Relaxed structures: PtNiS2

Sheets with different numbers of (0001) layers were taken from layered PtNiS2, stacked as in the bulk. Each sheet stands free in vacuum, and its atoms and in-plane lattice relaxed.

PtNiS2 (R3m), relaxed in LDA (GPAW):
{"group": "R3m", "cell": {"a": 3.438, "c": 17.869}, "sites": [["Ni", "3a", 0, 0, 0.3828], ["Pt", "3a", 0, 0, 0.6266], ["S", "3a", 0, 0, 0.0938], ["S", "3a", 0, 0, 0.8967]]}

A sheet of PtNiS2 (R3m), 1 layer, relaxed in rev-vdW-DF2 (VASP):
4
Lattice="3.5005 0 0 -1.7503 3.0315 0 0 0 16.583" pbc="T T F"
S 0 0 6.526
Ni 1.75 1.011 7.301
Pt 0 2.021 8.926
S 0 0 10.081

A sheet of PtNiS2 (R3m), 1 layer, relaxed in LDA (GPAW):
4
Lattice="3.4518 0 0 -1.7259 2.9893 0 0 0 16.583" pbc="T T F"
S 0 0 6.587
Ni 1.726 0.996 7.314
Pt 0 1.993 8.899
S 0 0 10.034

A sheet of PtNiS2 (R3m), 2 layers, relaxed in rev-vdW-DF2 (VASP):
8
Lattice="3.4951 0 0 -1.7475 3.0268 0 0 0 22.7209" pbc="T T F"
S 0 0 6.513
Ni 1.748 1.009 7.301
Pt 0 2.018 8.938
S 0 0 10.095
S 1.748 1.009 12.626
Ni 0 2.018 13.446
Pt 0 0 15.079
S 1.748 1.009 16.221

A sheet of PtNiS2 (R3m), 2 layers, relaxed in LDA (GPAW):
8
Lattice="3.4408 0 0 -1.7204 2.9798 0 0 0 22.7209" pbc="T T F"
S 0 0 6.667
Ni 1.72 0.993 7.415
Pt 0 1.987 9.015
S 0 0 10.16
S 1.72 0.993 12.564
Ni 0 1.987 13.362
Pt 0 0 14.959
S 1.72 0.993 16.078
